Relaxed structures: Co2PtAl

Biaxial strain was applied to Co2PtAl in the (100) plane. Positive strain is tensile. Indices refer to the conventional cell of the ordered crystal (Pmmm). On the tetragonal axes of the simpler crystal in which Al and Pt aren't told apart, (100) is of the type {100}. The atoms and the rest of the lattice relaxed, so that the only stress is the imposed one.

Co2PtAl (Pmmm), -1.6% biaxial strain in the (100) plane, spin-polarized, relaxed in PBEsol (VASP):
{"group": "Pmmm", "cell": {"a": 2.687, "b": 3.538, "c": 5.049}, "sites": [["Al", "1h", 0.5, 0.5, 0.5], ["Co", "2q", 0, 0, 0.261], ["Pt", "1f", 0.5, 0.5, 0]]}

Co2PtAl (Pmmm), -0.8% biaxial strain in the (100) plane, spin-polarized, relaxed in PBEsol (VASP):
{"group": "Pmmm", "cell": {"a": 2.67, "b": 3.567, "c": 5.09}, "sites": [["Al", "1h", 0.5, 0.5, 0.5], ["Co", "2q", 0, 0, 0.2609], ["Pt", "1f", 0.5, 0.5, 0]]}

Co2PtAl (Pmmm), +0.8% biaxial strain in the (100) plane, spin-polarized, relaxed in PBEsol (VASP):
{"group": "Pmmm", "cell": {"a": 2.642, "b": 3.625, "c": 5.172}, "sites": [["Al", "1h", 0.5, 0.5, 0.5], ["Co", "2q", 0, 0, 0.2607], ["Pt", "1f", 0.5, 0.5, 0]]}

Co2PtAl (Pmmm), +1.6% biaxial strain in the (100) plane, spin-polarized, relaxed in PBEsol (VASP):
{"group": "Pmmm", "cell": {"a": 2.63, "b": 3.653, "c": 5.213}, "sites": [["Al", "1h", 0.5, 0.5, 0.5], ["Co", "2q", 0, 0, 0.2606], ["Pt", "1f", 0.5, 0.5, 0]]}

Co2PtAl (Pmmm), +1.6% biaxial strain in the (100) plane, other dimensions held, spin-polarized, relaxed in PBEsol (VASP):
{"group": "Pmmm", "cell": {"a": 2.655, "b": 3.653, "c": 5.213}, "sites": [["Al", "1h", 0.5, 0.5, 0.5], ["Co", "2q", 0, 0, 0.2605], ["Pt", "1f", 0.5, 0.5, 0]]}
